Relaxed structures: TiClI2

One point defect at a time was put into TiClI2: Cl vacancy; Ti vacancy. The perfect cell has 32 atoms. Its lattice was held, and the atoms relaxed.

TiClI2 (Ama2), spin-polarized, relaxed in r2SCAN+D3(BJ):
{"group": "Ama2", "cell": {"a": 6.4, "b": 7.018, "c": 11.947}, "sites": [["Cl", "4b", 0.25, 0.3763, 0.641], ["I", "4b", 0.25, 0.3255, 0.0065], ["I", "4b", 0.25, 0.3417, 0.3391], ["Ti", "4a", 0, 0, 0.0049]]}

TiClI2 (Ama2), spin-polarized, relaxed in rVV10 (doubtful):
{"group": "Ama2", "cell": {"a": 6.125, "b": 7.07, "c": 11.94}, "sites": [["Cl", "4b", 0.25, 0.3765, 0.645], ["I", "4b", 0.25, 0.3284, 0.3351], ["I", "4b", 0.25, 0.3326, 0.0104], ["Ti", "4a", 0, 0, 0.0012]]}

A neutral Cl vacancy in TiClI2 (Ama2), 32-atom cell, spin-polarized, relaxed in r2SCAN+D3(BJ):
31
Lattice="-6.4003 7.0184 0 6.4003 7.0184 0 0 0 -11.9474" pbc="T T T"
I -1.674 4.639 -11.784
Ti 0.064 6.882 -11.85
Ti 3.136 6.882 -11.85
I 1.6 9.21 -11.83
I -1.526 11.658 -11.784
I 1.6 1.948 -11.724
Cl -1.598 7.888 -10.383
Cl 4.798 7.888 -10.383
Cl 1.6 6.056 -10.157
I 1.6 2.555 -7.875
I 1.6 9.585 -7.9
I -1.591 4.774 -7.831
I -1.61 11.793 -7.831
I -1.601 8.348 -5.998
I 4.801 8.348 -5.998
Ti -3.201 3.614 -5.884
Ti 0 3.615 -5.865
Ti 3.2 3.615 -5.865
Ti 0.001 10.632 -5.884
I -4.8 5.899 -5.764
I 1.6 5.896 -5.756
Cl 1.6 2.652 -4.284
Cl 1.6 9.683 -4.295
Cl -1.603 4.416 -4.211
Cl -1.597 11.434 -4.211
I -1.347 8.067 -2.138
I 4.547 8.067 -2.138
I 1.6 5.54 -1.78
I -4.8 5.736 -1.783
Ti -2.894 7.051 -0.301
Ti 6.094 7.051 -0.301

A neutral Cl vacancy in TiClI2 (Ama2), 32-atom cell, spin-polarized, relaxed in rVV10 (doubtful):
31
Lattice="-6.1248 7.0704 0 6.1248 7.0704 0 0 0 -11.9402" pbc="T T T"
Ti -0.017 6.994 -11.916
Ti 3.079 6.994 -11.916
I 1.531 2.086 -11.753
I 1.531 9.346 -11.823
I -1.594 4.65 -11.722
I -1.468 11.721 -11.722
Cl 1.531 6.168 -10.17
Cl -1.568 7.912 -10.243
Cl 4.63 7.912 -10.243
I 1.531 9.483 -7.962
I 1.531 2.412 -7.948
I -1.524 4.855 -7.881
I -1.538 11.926 -7.881
Ti -3.115 3.613 -5.943
Ti 0.049 3.612 -5.929
Ti 3.013 3.612 -5.929
I -1.528 8.341 -5.921
I 4.591 8.341 -5.921
Ti 0.052 10.684 -5.943
I -4.594 5.978 -5.729
I 1.531 5.973 -5.729
Cl 1.531 2.648 -4.231
Cl -1.534 4.417 -4.209
Cl 1.531 9.735 -4.236
Cl -1.528 11.488 -4.209
I -1.367 8.258 -2.128
I 4.43 8.258 -2.128
I 1.531 5.621 -1.859
I -4.594 5.781 -1.861
Ti -2.759 7.083 -0.216
Ti 5.821 7.083 -0.216

A neutral Ti vacancy in TiClI2 (Ama2), 32-atom cell, spin-polarized, relaxed in r2SCAN+D3(BJ):
{"group": "P2", "cell": {"a": 9.499, "b": 11.947, "c": 9.499, "beta": 95.27}, "sites": [["Cl", "2e", 0.064, 0.3597, 0.6891], ["Cl", "2e", 0.2233, 0.8428, 0.0812], ["Cl", "2e", 0.3202, 0.8716, 0.437], ["Cl", "2e", 0.437, 0.3603, 0.8072], ["I", "2e", 0.0269, 0.9893, 0.7086], ["I", "2e", 0.0451, 0.6613, 0.7059], ["I", "2e", 0.2089, 0.4895, 0.0354], ["I", "2e", 0.213, 0.1521, 0.0461], ["I", "2e", 0.2909, 0.4957, 0.4645], ["I", "2e", 0.295, 0.1646, 0.449], ["I", "2e", 0.453, 0.6616, 0.7973], ["I", "2e", 0.4573, 0.0023, 0.78], ["Ti", "1b", 0, 0.4933, 0.5], ["Ti", "1c", 0.5, 0.49, 0], ["Ti", "1d", 0.5, 0.0117, 0.5], ["Ti", "2e", 0.2308, 0.9876, 0.2256], ["Ti", "2e", 0.2497, 0.4983, 0.7505]]}

A neutral Ti vacancy in TiClI2 (Ama2), 32-atom cell, spin-polarized, relaxed in rVV10 (doubtful):
{"group": "P2", "cell": {"a": 9.354, "b": 11.94, "c": 9.354, "beta": 98.2}, "sites": [["Cl", "2e", 0.0648, 0.357, 0.6846], ["Cl", "2e", 0.2047, 0.8413, 0.0658], ["Cl", "2e", 0.3154, 0.8636, 0.4337], ["Cl", "2e", 0.4364, 0.3578, 0.8128], ["I", "2e", 0.0382, 0.9883, 0.7116], ["I", "2e", 0.0395, 0.6662, 0.7116], ["I", "2e", 0.206, 0.1564, 0.039], ["I", "2e", 0.2094, 0.488, 0.0409], ["I", "2e", 0.2885, 0.1656, 0.4501], ["I", "2e", 0.291, 0.4929, 0.4592], ["I", "2e", 0.4593, 0.6672, 0.791], ["I", "2e", 0.4599, 0.998, 0.7872], ["Ti", "1b", 0, 0.5013, 0.5], ["Ti", "1c", 0.5, 0.5, 0], ["Ti", "1d", 0.5, 0.0089, 0.5], ["Ti", "2e", 0.2247, 0.9862, 0.2206], ["Ti", "2e", 0.2501, 0.5007, 0.7505]]}
